PtRhAl4 (P4/mmm)

This crystal was built from PtCuAl4 (P4/mmm; itself made from Al2Cu by substitution) by replacing Cu by Rh.

GPAW relaxed the cell in PBEsol, with GPAW's PBE PAW data sets, plane waves to 600 eV, Gaussian smearing of 0.1 eV. A copy was also relaxed with the machine-learned potential PET-OMat-S and revPBE (VASP).

Computing times, on virtual CPUs of a shared server
Method | k-points | One run
PBEsol (GPAW) | 9×9×7 | 61 s on 2 CPUs
revPBE (VASP) | 9×9×7 | not given
PET-OMat-S | n/a | under 1 s on 1 CPU
One run is the wall time to compute the 6-atom cell from scratch, at fixed geometry with those k-points, plus any analysis of its bands, orbitals and charges, which differs between methods.

A machine-learned potential finds that this structure, once disturbed, distorts and gains at least 19 meV per atom. The density of states is a broadened average over interpolated bands, and can be 20% or more from the value at the Fermi level itself.

data_PtRhAl4
_symmetry_space_group_name_H-M 'P4/mmm'
_symmetry_Int_Tables_number 123
_cell_length_a 4.291
_cell_length_b 4.291
_cell_length_c 5.564
_cell_angle_alpha 90
_cell_angle_beta 90
_cell_angle_gamma 90
loop_
_atom_site_label
_atom_site_fract_x
_atom_site_fract_y
_atom_site_fract_z
Al1 0 0.5 0.2453
Rh1 0 0 0
Pt1 0 0 0.5

Method | Formation energy (eV/atom) | Volume per atom (Å³) | Bulk modulus (GPa) | Density of states at E_F (states/eV per atom)
PBEsol | −0.629 | 17.08 | n/a | 0.43
PET-OMat-S | −0.663 | 17.37 | 128 | n/a
revPBE | −0.652 | 17.62 | n/a | 0.45

It has no band gap in PBEsol, and the states at the Fermi level are mainly Rh d, Al p and Pt d.

At 0 K, PET-OMat-S finds it unstable, with imaginary vibration in a supercell of 48 atoms (down to 202i cm⁻¹).